Relaxed structures: Mn2Rh9Cu

One point defect at a time was put into Mn2Rh9Cu: Mn-on-Cu antisite; Rh vacancy (site 1 of 4). The perfect cell has 48 atoms. Its lattice was held, and the atoms relaxed.

A neutral Mn-on-Cu antisite in Mn2Rh9Cu (P4/mmm), 48-atom cell, spin-polarized, relaxed in r2SCAN:
{"group": "I4/mmm", "cell": {"a": 7.568, "c": 22.778}, "sites": [["Cu", "2b", 0, 0, 0.5], ["Cu", "4c", 0, 0.5, 0], ["Mn", "2a", 0, 0, 0], ["Mn", "4e", 0, 0, 0.1653], ["Mn", "4e", 0, 0, 0.334], ["Mn", "8g", 0, 0.5, 0.1669], ["Rh", "8h", 0.2488, 0.2488, 0.5], ["Rh", "16m", 0.2495, 0.2495, 0.3337], ["Rh", "16n", 0, 0.2495, 0.2499], ["Rh", "16n", 0, 0.2498, 0.4177], ["Rh", "16n", 0, 0.2518, 0.0827]]}

A neutral Mn-on-Cu antisite in Mn2Rh9Cu (P4/mmm), 48-atom cell, spin-polarized, relaxed in PBEsol:
{"group": "I4/mmm", "cell": {"a": 7.476, "c": 22.418}, "sites": [["Cu", "2b", 0, 0, 0.5], ["Cu", "4c", 0, 0.5, 0], ["Mn", "2a", 0, 0, 0], ["Mn", "4e", 0, 0, 0.1658], ["Mn", "4e", 0, 0, 0.335], ["Mn", "8g", 0, 0.5, 0.1664], ["Rh", "8h", 0.2486, 0.2486, 0], ["Rh", "16m", 0.2497, 0.2497, 0.1671], ["Rh", "16n", 0, 0.2481, 0.0842], ["Rh", "16n", 0, 0.2498, 0.2501], ["Rh", "16n", 0, 0.2508, 0.4154]]}

A neutral Rh vacancy (site 1 of 4) in Mn2Rh9Cu (P4/mmm), 48-atom cell, spin-polarized, relaxed in r2SCAN:
{"group": "I4/mmm", "cell": {"a": 7.568, "c": 22.778}, "sites": [["Cu", "8h", 0.2477, 0.2477, 0.5], ["Mn", "16m", 0.2492, 0.2492, 0.166], ["Rh", "2a", 0, 0, 0], ["Rh", "4c", 0, 0.5, 0], ["Rh", "4e", 0, 0, 0.1665], ["Rh", "4e", 0, 0, 0.3345], ["Rh", "8g", 0, 0.5, 0.1645], ["Rh", "16n", 0, 0.2457, 0.4189], ["Rh", "16n", 0, 0.2493, 0.0818], ["Rh", "16n", 0, 0.251, 0.2508]]}

A neutral Rh vacancy (site 1 of 4) in Mn2Rh9Cu (P4/mmm), 48-atom cell, spin-polarized, relaxed in PBEsol:
{"group": "I4/mmm", "cell": {"a": 7.476, "c": 22.418}, "sites": [["Cu", "8h", 0.247, 0.247, 0], ["Mn", "16m", 0.2498, 0.2498, 0.3343], ["Rh", "2b", 0, 0, 0.5], ["Rh", "4c", 0, 0.5, 0], ["Rh", "4e", 0, 0, 0.1663], ["Rh", "4e", 0, 0, 0.3327], ["Rh", "8g", 0, 0.5, 0.1659], ["Rh", "16n", 0, 0.2481, 0.0838], ["Rh", "16n", 0, 0.2494, 0.4158], ["Rh", "16n", 0, 0.2506, 0.2493]]}
